Relaxed structures: Li3N

Biaxial strain was applied to Li3N in the (0001) plane. Positive strain is tensile. The atoms and the rest of the lattice relaxed, so that the only stress is the imposed one.

Li3N (P6/mmm), -2.4% biaxial strain in the (0001) plane, relaxed in PBEsol (VASP):
{"group": "P6/mmm", "cell": {"a": 3.523, "c": 3.858}, "sites": [["Li", "1b", 0, 0, 0.5], ["Li", "2c", "1/3", "2/3", 0], ["N", "1a", 0, 0, 0]]}

Li3N (P6/mmm), -1.2% biaxial strain in the (0001) plane, relaxed in PBEsol (VASP):
{"group": "P6/mmm", "cell": {"a": 3.566, "c": 3.854}, "sites": [["Li", "1b", 0, 0, 0.5], ["Li", "2c", "1/3", "2/3", 0], ["N", "1a", 0, 0, 0]]}

Li3N (P6/mmm), +1.2% biaxial strain in the (0001) plane, relaxed in PBEsol (VASP):
{"group": "P6/mmm", "cell": {"a": 3.652, "c": 3.845}, "sites": [["Li", "1b", 0, 0, 0.5], ["Li", "2c", "1/3", "2/3", 0], ["N", "1a", 0, 0, 0]]}

Li3N (P6/mmm), +2.4% biaxial strain in the (0001) plane, relaxed in PBEsol (VASP):
{"group": "P6/mmm", "cell": {"a": 3.696, "c": 3.84}, "sites": [["Li", "1b", 0, 0, 0.5], ["Li", "2c", "1/3", "2/3", 0], ["N", "1a", 0, 0, 0]]}

Li3N (P6/mmm), +2.4% biaxial strain in the (0001) plane, other dimensions held, relaxed in PBEsol (VASP):
{"group": "P6/mmm", "cell": {"a": 3.696, "c": 3.849}, "sites": [["Li", "1b", 0, 0, 0.5], ["Li", "2c", "1/3", "2/3", 0], ["N", "1a", 0, 0, 0]]}
